Relaxed structures: BaCaO2

In BaCaO2, every Ba atom was replaced by Sr or Pb. Each began in the structure of BaCaO2, and the atoms and the lattice relaxed within its symmetry.

SrCaO2 (P-6m2), held on the lattice of BaCaO2, relaxed in PBEsol (VASP):
{"group": "P-6m2", "cell": {"a": 3.536, "c": 6.24}, "sites": [["Ca", "1b", 0, 0, 0.5], ["O", "2h", "1/3", "2/3", 0.2597], ["Sr", "1e", "2/3", "1/3", 0]]}
